Relaxed structures: InN

In InN, one In atom in 24 was replaced by As or Se. All runs used one cell of 48 atoms, in which the atoms and the lattice relaxed.

As substituting for In in InN (P63mc), 1 in 24, relaxed in r2SCAN (our DFT code):
{"group": "R3", "cell": {"a": 12.257, "c": 17.169}, "sites": [["As", "3a", 0, 0, 0.9997], ["In", "3a", 0, 0, 0.333], ["In", "3a", 0, 0, 0.6638], ["In", "9b", 0.0001, 0.3322, 0.5], ["In", "9b", 0.0002, 0.8326, 0.164], ["In", "9b", 0.0002, 0.833, 0.4995], ["In", "9b", 0.0003, 0.5018, 0.9998], ["In", "9b", 0.0015, 0.4988, 0.6659], ["In", "9b", 0.1638, 0.1636, 0.8327], ["In", "9b", 0.1657, 0.3351, 0.6678], ["N", "3a", 0, 0, 0.1083], ["N", "3a", 0, 0, 0.4591], ["N", "3a", 0, 0, 0.79], ["N", "9b", 0.0003, 0.5, 0.7914], ["N", "9b", 0.0011, 0.5004, 0.4607], ["N", "9b", 0.0011, 0.334, 0.2928], ["N", "9b", 0.0027, 0.8319, 0.6258], ["N", "9b", 0.1438, 0.1435, 0.9646], ["N", "9b", 0.1667, 0.8317, 0.4601], ["N", "9b", 0.1671, 0.6691, 0.9568]]}

As substituting for In in InN (P63mc), 1 in 24, relaxed in PBEsol (our DFT code):
{"group": "R3", "cell": {"a": 12.222, "c": 17.139}, "sites": [["As", "3a", 0, 0, 0.9997], ["In", "3a", 0, 0, 0.3331], ["In", "3a", 0, 0, 0.664], ["In", "9b", 0.0001, 0.3322, 0.5], ["In", "9b", 0.0002, 0.833, 0.4996], ["In", "9b", 0.0002, 0.8326, 0.1641], ["In", "9b", 0.0004, 0.5018, 0.9998], ["In", "9b", 0.0013, 0.4988, 0.6659], ["In", "9b", 0.164, 0.1637, 0.8329], ["In", "9b", 0.1657, 0.3349, 0.6679], ["N", "3a", 0, 0, 0.1089], ["N", "3a", 0, 0, 0.4591], ["N", "3a", 0, 0, 0.7901], ["N", "9b", 0.0002, 0.5, 0.7913], ["N", "9b", 0.0011, 0.5004, 0.4606], ["N", "9b", 0.0012, 0.3339, 0.2927], ["N", "9b", 0.0026, 0.8319, 0.6258], ["N", "9b", 0.1448, 0.1445, 0.9644], ["N", "9b", 0.1667, 0.8318, 0.4599], ["N", "9b", 0.1672, 0.6689, 0.9568]]}

As substituting for In in InN (P63mc), 1 in 24, relaxed in r2SCAN+D4 (our DFT code):
{"group": "R3", "cell": {"a": 12.223, "c": 17.127}, "sites": [["As", "3a", 0, 0, 0.1663], ["In", "3a", 0, 0, 0.4997], ["In", "3a", 0, 0, 0.8304], ["In", "9b", 0.0001, 0.8329, 0.6661], ["In", "9b", 0.0002, 0.8329, 0.3308], ["In", "9b", 0.0003, 0.5017, 0.1665], ["In", "9b", 0.0011, 0.3344, 0.3333], ["In", "9b", 0.0016, 0.4989, 0.8326], ["In", "9b", 0.1638, 0.1637, 0.9994], ["In", "9b", 0.1658, 0.3352, 0.8345], ["N", "3a", 0, 0, 0.275], ["N", "3a", 0, 0, 0.6259], ["N", "3a", 0, 0, 0.9565], ["N", "9b", 0.0005, 0.5002, 0.9581], ["N", "9b", 0.001, 0.5005, 0.6274], ["N", "9b", 0.0011, 0.334, 0.4594], ["N", "9b", 0.0027, 0.8318, 0.7924], ["N", "9b", 0.1439, 0.1436, 0.1311], ["N", "9b", 0.1668, 0.8318, 0.6268], ["N", "9b", 0.167, 0.6691, 0.1236]]}

As substituting for In in InN (P63mc), 1 in 24, relaxed in HSE06 (our DFT code):
{"group": "R3", "cell": {"a": 12.221, "c": 17.129}, "sites": [["As", "3a", 0, 0, 0.9998], ["In", "3a", 0, 0, 0.333], ["In", "3a", 0, 0, 0.6636], ["In", "9b", 0, 0.8325, 0.1641], ["In", "9b", 0.0002, 0.8329, 0.4994], ["In", "9b", 0.0004, 0.5019, 0.9999], ["In", "9b", 0.0011, 0.3344, 0.1667], ["In", "9b", 0.0015, 0.4984, 0.6661], ["In", "9b", 0.1637, 0.1635, 0.8325], ["In", "9b", 0.1654, 0.335, 0.6679], ["N", "3a", 0, 0, 0.1082], ["N", "3a", 0, 0, 0.4591], ["N", "3a", 0, 0, 0.7898], ["N", "9b", 0.0005, 0.5002, 0.7915], ["N", "9b", 0.0012, 0.5005, 0.4607], ["N", "9b", 0.0012, 0.334, 0.2928], ["N", "9b", 0.0028, 0.8318, 0.6257], ["N", "9b", 0.1433, 0.143, 0.9645], ["N", "9b", 0.1668, 0.8318, 0.4602], ["N", "9b", 0.167, 0.6694, 0.9569]]}

As substituting for In in InN (P63mc), 1 in 24, relaxed in LDA (CP2K):
{"group": "R3", "cell": {"a": 12.157, "c": 17.091}, "sites": [["As", "3a", 0, 0, 0.1663], ["In", "3a", 0, 0, 0.4998], ["In", "3a", 0, 0, 0.8309], ["In", "9b", 0.0001, 0.3322, 0.6668], ["In", "9b", 0.0002, 0.833, 0.6664], ["In", "9b", 0.0002, 0.8328, 0.3309], ["In", "9b", 0.0004, 0.5016, 0.1666], ["In", "9b", 0.0014, 0.4989, 0.8327], ["In", "9b", 0.1641, 0.1638, 0.9998], ["In", "9b", 0.1658, 0.335, 0.8346], ["N", "3a", 0, 0, 0.2757], ["N", "3a", 0, 0, 0.6255], ["N", "3a", 0, 0, 0.9568], ["N", "9b", 0.0003, 0.5, 0.9579], ["N", "9b", 0.001, 0.334, 0.4592], ["N", "9b", 0.0011, 0.5003, 0.6271], ["N", "9b", 0.0025, 0.8319, 0.7923], ["N", "9b", 0.1453, 0.145, 0.1309], ["N", "9b", 0.1666, 0.8318, 0.6264], ["N", "9b", 0.1671, 0.6689, 0.1233]]}

Se substituting for In in InN (P63mc), 1 in 24, relaxed in r2SCAN (our DFT code):
{"group": "R3", "cell": {"a": 12.339, "c": 17.064}, "sites": [["In", "3a", 0, 0, 0.4985], ["In", "3a", 0, 0, 0.8346], ["In", "9b", 0.0003, 0.8345, 0.6667], ["In", "9b", 0.0007, 0.3322, 0.6662], ["In", "9b", 0.0007, 0.8307, 0.3284], ["In", "9b", 0.0008, 0.5017, 0.1657], ["In", "9b", 0.0042, 0.5004, 0.501], ["In", "9b", 0.1671, 0.1661, 0.0015], ["In", "9b", 0.1677, 0.3384, 0.1652], ["N", "3a", 0, 0, 0.2741], ["N", "3a", 0, 0, 0.6253], ["N", "3a", 0, 0, 0.9624], ["N", "9b", 0.0001, 0.5012, 0.2932], ["N", "9b", 0.0011, 0.8359, 0.4552], ["N", "9b", 0.0013, 0.3339, 0.4598], ["N", "9b", 0.0016, 0.4999, 0.6278], ["N", "9b", 0.1634, 0.667, 0.7975], ["N", "9b", 0.1661, 0.1655, 0.7936], ["N", "9b", 0.1671, 0.3352, 0.292], ["Se", "3a", 0, 0, 0.1634]]}

Se substituting for In in InN (P63mc), 1 in 24, relaxed in PBEsol (our DFT code):
{"group": "R3", "cell": {"a": 12.295, "c": 17.046}, "sites": [["In", "3a", 0, 0, 0.3321], ["In", "3a", 0, 0, 0.6677], ["In", "9b", 0.0002, 0.8343, 0.5001], ["In", "9b", 0.0005, 0.3321, 0.4996], ["In", "9b", 0.0006, 0.8314, 0.1621], ["In", "9b", 0.0008, 0.5016, 0.9992], ["In", "9b", 0.0037, 0.5003, 0.3343], ["In", "9b", 0.167, 0.1662, 0.8346], ["In", "9b", 0.1675, 0.3379, 0.9987], ["N", "3a", 0, 0, 0.109], ["N", "3a", 0, 0, 0.4587], ["N", "3a", 0, 0, 0.7952], ["N", "9b", 0.0001, 0.5011, 0.1265], ["N", "9b", 0.0009, 0.8356, 0.2888], ["N", "9b", 0.0012, 0.3338, 0.293], ["N", "9b", 0.0015, 0.4998, 0.461], ["N", "9b", 0.1654, 0.6669, 0.6305], ["N", "9b", 0.1663, 0.1658, 0.6268], ["N", "9b", 0.1671, 0.3349, 0.1252], ["Se", "3a", 0, 0, 0.9962]]}

Se substituting for In in InN (P63mc), 1 in 24, relaxed in r2SCAN+D4 (our DFT code):
{"group": "R3", "cell": {"a": 12.309, "c": 17.008}, "sites": [["In", "3a", 0, 0, 0.3318], ["In", "3a", 0, 0, 0.668], ["In", "9b", 0.0002, 0.8344, 0.5001], ["In", "9b", 0.0007, 0.3321, 0.4995], ["In", "9b", 0.0007, 0.8311, 0.1614], ["In", "9b", 0.0009, 0.5018, 0.999], ["In", "9b", 0.0043, 0.5004, 0.3344], ["In", "9b", 0.1671, 0.1662, 0.835], ["In", "9b", 0.1678, 0.3386, 0.9985], ["N", "3a", 0, 0, 0.1069], ["N", "3a", 0, 0, 0.4586], ["N", "3a", 0, 0, 0.7959], ["N", "9b", 0.0001, 0.5013, 0.1267], ["N", "9b", 0.0011, 0.836, 0.2884], ["N", "9b", 0.0013, 0.3339, 0.2932], ["N", "9b", 0.0016, 0.4998, 0.4613], ["N", "9b", 0.1635, 0.667, 0.6311], ["N", "9b", 0.1661, 0.1654, 0.6271], ["N", "9b", 0.1671, 0.3352, 0.1253], ["Se", "3a", 0, 0, 0.9959]]}

Se substituting for In in InN (P63mc), 1 in 24, relaxed in HSE06 (our DFT code):
{"group": "R3", "cell": {"a": 12.309, "c": 16.986}, "sites": [["In", "3a", 0, 0, 0.3316], ["In", "3a", 0, 0, 0.6682], ["In", "9b", 0.0002, 0.8345, 0.5], ["In", "9b", 0.0008, 0.3322, 0.4995], ["In", "9b", 0.0008, 0.5016, 0.999], ["In", "9b", 0.0009, 0.8308, 0.161], ["In", "9b", 0.0042, 0.5005, 0.3345], ["In", "9b", 0.1671, 0.1661, 0.8353], ["In", "9b", 0.1678, 0.3384, 0.9984], ["N", "3a", 0, 0, 0.1049], ["N", "3a", 0, 0, 0.4585], ["N", "3a", 0, 0, 0.7962], ["N", "9b", 0.001, 0.8359, 0.2882], ["N", "9b", 0.0012, 0.3339, 0.2933], ["N", "9b", 0.0018, 0.5001, 0.4615], ["N", "9b", 0.1649, 0.667, 0.632], ["N", "9b", 0.1654, 0.832, 0.4601], ["N", "9b", 0.1661, 0.1655, 0.6271], ["N", "9b", 0.167, 0.3353, 0.1253], ["Se", "3a", 0, 0, 0.9951]]}

Se substituting for In in InN (P63mc), 1 in 24, relaxed in LDA (CP2K):
{"group": "R3", "cell": {"a": 12.228, "c": 17.015}, "sites": [["In", "3a", 0, 0, 0.499], ["In", "3a", 0, 0, 0.8345], ["In", "9b", 0.0002, 0.8342, 0.6668], ["In", "9b", 0.0005, 0.3322, 0.6664], ["In", "9b", 0.0006, 0.8318, 0.3293], ["In", "9b", 0.0008, 0.5015, 0.166], ["In", "9b", 0.0037, 0.5003, 0.5011], ["In", "9b", 0.167, 0.6674, 0.6678], ["In", "9b", 0.1676, 0.3379, 0.1657], ["N", "3a", 0, 0, 0.2771], ["N", "3a", 0, 0, 0.6253], ["N", "3a", 0, 0, 0.9617], ["N", "9b", 0.0001, 0.501, 0.2929], ["N", "9b", 0.0009, 0.8355, 0.4556], ["N", "9b", 0.001, 0.3338, 0.4594], ["N", "9b", 0.0013, 0.4998, 0.6273], ["N", "9b", 0.1648, 0.6669, 0.7965], ["N", "9b", 0.1663, 0.1658, 0.7932], ["N", "9b", 0.1671, 0.3347, 0.2918], ["Se", "3a", 0, 0, 0.1627]]}
